Relaxed structures: CoPtNiAl3

In CoPtNiAl3, one Ni atom in 8 was replaced by Li or Pd. All runs used one cell of 48 atoms, in which the atoms and the lattice relaxed.

Li substituting for Ni in CoPtNiAl3 (P4/mmm), 1 in 8, relaxed in r2SCAN:
{"group": "I4mm", "cell": {"a": 5.691, "c": 37.183}, "sites": [["Al", "8c", 0.2414, 0.2414, 0.9207], ["Al", "8c", 0.2447, 0.2447, 0.3264], ["Al", "8c", 0.2461, 0.2461, 0.6732], ["Al", "8c", 0.2466, 0.2466, 0.079], ["Al", "8c", 0.249, 0.249, 0.0008], ["Al", "8c", 0.2499, 0.2499, 0.7498], ["Co", "2a", 0, 0, 0.2105], ["Co", "2a", 0, 0, 0.2873], ["Co", "2a", 0, 0, 0.7121], ["Co", "2a", 0, 0, 0.7892], ["Co", "4b", 0, 0.5, 0.2112], ["Co", "4b", 0, 0.5, 0.2884], ["Li", "2a", 0, 0, 0.4596], ["Ni", "2a", 0, 0, 0.0389], ["Ni", "2a", 0, 0, 0.5395], ["Ni", "2a", 0, 0, 0.9626], ["Ni", "4b", 0, 0.5, 0.0392], ["Ni", "4b", 0, 0.5, 0.4615], ["Pt", "2a", 0, 0, 0.1292], ["Pt", "2a", 0, 0, 0.3819], ["Pt", "2a", 0, 0, 0.622], ["Pt", "2a", 0, 0, 0.8708], ["Pt", "4b", 0, 0.5, 0.1272], ["Pt", "4b", 0, 0.5, 0.3707]]}

Li substituting for Ni in CoPtNiAl3 (P4/mmm), 1 in 8, relaxed in PBEsol:
{"group": "I4mm", "cell": {"a": 5.685, "c": 37.125}, "sites": [["Al", "8c", 0.2417, 0.2417, 0.9206], ["Al", "8c", 0.245, 0.245, 0.3264], ["Al", "8c", 0.2468, 0.2468, 0.6733], ["Al", "8c", 0.247, 0.247, 0.079], ["Al", "8c", 0.2491, 0.2491, 0.0008], ["Al", "8c", 0.2498, 0.2498, 0.7498], ["Co", "2a", 0, 0, 0.2105], ["Co", "2a", 0, 0, 0.2875], ["Co", "2a", 0, 0, 0.712], ["Co", "2a", 0, 0, 0.7892], ["Co", "4b", 0, 0.5, 0.2111], ["Co", "4b", 0, 0.5, 0.2885], ["Li", "2a", 0, 0, 0.4596], ["Ni", "2a", 0, 0, 0.0389], ["Ni", "2a", 0, 0, 0.5395], ["Ni", "2a", 0, 0, 0.9626], ["Ni", "4b", 0, 0.5, 0.0393], ["Ni", "4b", 0, 0.5, 0.4613], ["Pt", "2a", 0, 0, 0.1287], ["Pt", "2a", 0, 0, 0.3811], ["Pt", "2a", 0, 0, 0.6228], ["Pt", "2a", 0, 0, 0.8709], ["Pt", "4b", 0, 0.5, 0.1269], ["Pt", "4b", 0, 0.5, 0.3712]]}

Li substituting for Ni in CoPtNiAl3 (P4/mmm), 1 in 8, relaxed in r2SCAN+rVV10:
{"group": "I4mm", "cell": {"a": 5.68, "c": 37.072}, "sites": [["Al", "8c", 0.2415, 0.2415, 0.9207], ["Al", "8c", 0.2448, 0.2448, 0.3265], ["Al", "8c", 0.2464, 0.2464, 0.6732], ["Al", "8c", 0.2467, 0.2467, 0.0789], ["Al", "8c", 0.2492, 0.2492, 0.0008], ["Al", "8c", 0.2499, 0.2499, 0.7498], ["Co", "2a", 0, 0, 0.2105], ["Co", "2a", 0, 0, 0.2874], ["Co", "2a", 0, 0, 0.7121], ["Co", "2a", 0, 0, 0.7892], ["Co", "4b", 0, 0.5, 0.2112], ["Co", "4b", 0, 0.5, 0.2885], ["Li", "2a", 0, 0, 0.4596], ["Ni", "2a", 0, 0, 0.0389], ["Ni", "2a", 0, 0, 0.5395], ["Ni", "2a", 0, 0, 0.9626], ["Ni", "4b", 0, 0.5, 0.0392], ["Ni", "4b", 0, 0.5, 0.4614], ["Pt", "2a", 0, 0, 0.129], ["Pt", "2a", 0, 0, 0.3814], ["Pt", "2a", 0, 0, 0.6225], ["Pt", "2a", 0, 0, 0.8707], ["Pt", "4b", 0, 0.5, 0.127], ["Pt", "4b", 0, 0.5, 0.371]]}

Pd substituting for Ni in CoPtNiAl3 (P4/mmm), 1 in 8, relaxed in r2SCAN:
{"group": "I4mm", "cell": {"a": 5.688, "c": 37.32}, "sites": [["Al", "8c", 0.2406, 0.2406, 0.9201], ["Al", "8c", 0.2455, 0.2455, 0.326], ["Al", "8c", 0.2467, 0.2467, 0.0015], ["Al", "8c", 0.2471, 0.2471, 0.6733], ["Al", "8c", 0.2477, 0.2477, 0.0794], ["Al", "8c", 0.2498, 0.2498, 0.7496], ["Co", "2a", 0, 0, 0.2105], ["Co", "2a", 0, 0, 0.2872], ["Co", "2a", 0, 0, 0.7119], ["Co", "2a", 0, 0, 0.7889], ["Co", "4b", 0, 0.5, 0.2109], ["Co", "4b", 0, 0.5, 0.2879], ["Ni", "2a", 0, 0, 0.0399], ["Ni", "2a", 0, 0, 0.5405], ["Ni", "2a", 0, 0, 0.9623], ["Ni", "4b", 0, 0.5, 0.0397], ["Ni", "4b", 0, 0.5, 0.4615], ["Pd", "2a", 0, 0, 0.4601], ["Pt", "2a", 0, 0, 0.1287], ["Pt", "2a", 0, 0, 0.3764], ["Pt", "2a", 0, 0, 0.6235], ["Pt", "2a", 0, 0, 0.8681], ["Pt", "4b", 0, 0.5, 0.1274], ["Pt", "4b", 0, 0.5, 0.3736]]}

Pd substituting for Ni in CoPtNiAl3 (P4/mmm), 1 in 8, relaxed in PBEsol:
{"group": "I4mm", "cell": {"a": 5.682, "c": 37.265}, "sites": [["Al", "8c", 0.2411, 0.2411, 0.92], ["Al", "8c", 0.2457, 0.2457, 0.326], ["Al", "8c", 0.2464, 0.2464, 0.0015], ["Al", "8c", 0.2489, 0.2489, 0.6734], ["Al", "8c", 0.2492, 0.2492, 0.0795], ["Al", "8c", 0.2495, 0.2495, 0.7496], ["Co", "2a", 0, 0, 0.2106], ["Co", "2a", 0, 0, 0.2873], ["Co", "2a", 0, 0, 0.7113], ["Co", "2a", 0, 0, 0.7889], ["Co", "4b", 0, 0.5, 0.2109], ["Co", "4b", 0, 0.5, 0.2881], ["Ni", "2a", 0, 0, 0.0402], ["Ni", "2a", 0, 0, 0.5402], ["Ni", "2a", 0, 0, 0.9621], ["Ni", "4b", 0, 0.5, 0.0399], ["Ni", "4b", 0, 0.5, 0.4614], ["Pd", "2a", 0, 0, 0.4601], ["Pt", "2a", 0, 0, 0.1276], ["Pt", "2a", 0, 0, 0.3764], ["Pt", "2a", 0, 0, 0.6256], ["Pt", "2a", 0, 0, 0.8688], ["Pt", "4b", 0, 0.5, 0.1268], ["Pt", "4b", 0, 0.5, 0.3734]]}

Pd substituting for Ni in CoPtNiAl3 (P4/mmm), 1 in 8, relaxed in r2SCAN+rVV10:
{"group": "I4mm", "cell": {"a": 5.677, "c": 37.214}, "sites": [["Al", "8c", 0.2407, 0.2407, 0.9201], ["Al", "8c", 0.2455, 0.2455, 0.326], ["Al", "8c", 0.2466, 0.2466, 0.0016], ["Al", "8c", 0.2477, 0.2477, 0.6733], ["Al", "8c", 0.2482, 0.2482, 0.0794], ["Al", "8c", 0.2497, 0.2497, 0.7496], ["Co", "2a", 0, 0, 0.2105], ["Co", "2a", 0, 0, 0.2872], ["Co", "2a", 0, 0, 0.7117], ["Co", "2a", 0, 0, 0.7889], ["Co", "4b", 0, 0.5, 0.2109], ["Co", "4b", 0, 0.5, 0.288], ["Ni", "2a", 0, 0, 0.04], ["Ni", "2a", 0, 0, 0.5405], ["Ni", "2a", 0, 0, 0.9622], ["Ni", "4b", 0, 0.5, 0.0398], ["Ni", "4b", 0, 0.5, 0.4614], ["Pd", "2a", 0, 0, 0.4601], ["Pt", "2a", 0, 0, 0.1284], ["Pt", "2a", 0, 0, 0.3763], ["Pt", "2a", 0, 0, 0.6244], ["Pt", "2a", 0, 0, 0.8684], ["Pt", "4b", 0, 0.5, 0.1272], ["Pt", "4b", 0, 0.5, 0.3735]]}
